Relaxed structures: Li2AsCl

Hydrostatic pressure was applied to Li2AsCl. The atoms and the lattice relaxed at each pressure.

Li2AsCl (P-6m2), unstable to distortion according to a learned potential, relaxed in PBEsol:
{"group": "P-6m2", "cell": {"a": 3.799, "c": 11.674}, "sites": [["As", "2h", "1/3", "2/3", 0.0977], ["Cl", "2g", 0, 0, 0.3617], ["Li", "1a", 0, 0, 0], ["Li", "1d", "1/3", "2/3", 0.5], ["Li", "2i", "2/3", "1/3", 0.2408]]}

Li2AsCl (P-6m2), at 2 GPa, relaxed in PBEsol:
{"group": "P-6m2", "cell": {"a": 3.723, "c": 11.459}, "sites": [["As", "2h", "1/3", "2/3", 0.0994], ["Cl", "2g", 0, 0, 0.3619], ["Li", "1a", 0, 0, 0], ["Li", "1d", "1/3", "2/3", 0.5], ["Li", "2i", "2/3", "1/3", 0.2421]]}

Li2AsCl (P-6m2), at 4 GPa, relaxed in PBEsol:
{"group": "P-6m2", "cell": {"a": 3.661, "c": 11.293}, "sites": [["As", "2h", "1/3", "2/3", 0.1007], ["Cl", "2g", 0, 0, 0.362], ["Li", "1a", 0, 0, 0], ["Li", "1d", "1/3", "2/3", 0.5], ["Li", "2i", "2/3", "1/3", 0.243]]}

Li2AsCl (P-6m2), at 6 GPa, relaxed in PBEsol:
{"group": "P-6m2", "cell": {"a": 3.604, "c": 11.168}, "sites": [["As", "2h", "1/3", "2/3", 0.102], ["Cl", "2g", 0, 0, 0.3623], ["Li", "1a", 0, 0, 0], ["Li", "1d", "1/3", "2/3", 0.5], ["Li", "2i", "2/3", "1/3", 0.2438]]}

Li2AsCl (P-6m2), at 8 GPa, relaxed in PBEsol:
{"group": "P-6m2", "cell": {"a": 3.553, "c": 11.072}, "sites": [["As", "2h", "1/3", "2/3", 0.1032], ["Cl", "2g", 0, 0, 0.3626], ["Li", "1a", 0, 0, 0], ["Li", "1d", "1/3", "2/3", 0.5], ["Li", "2i", "2/3", "1/3", 0.2446]]}
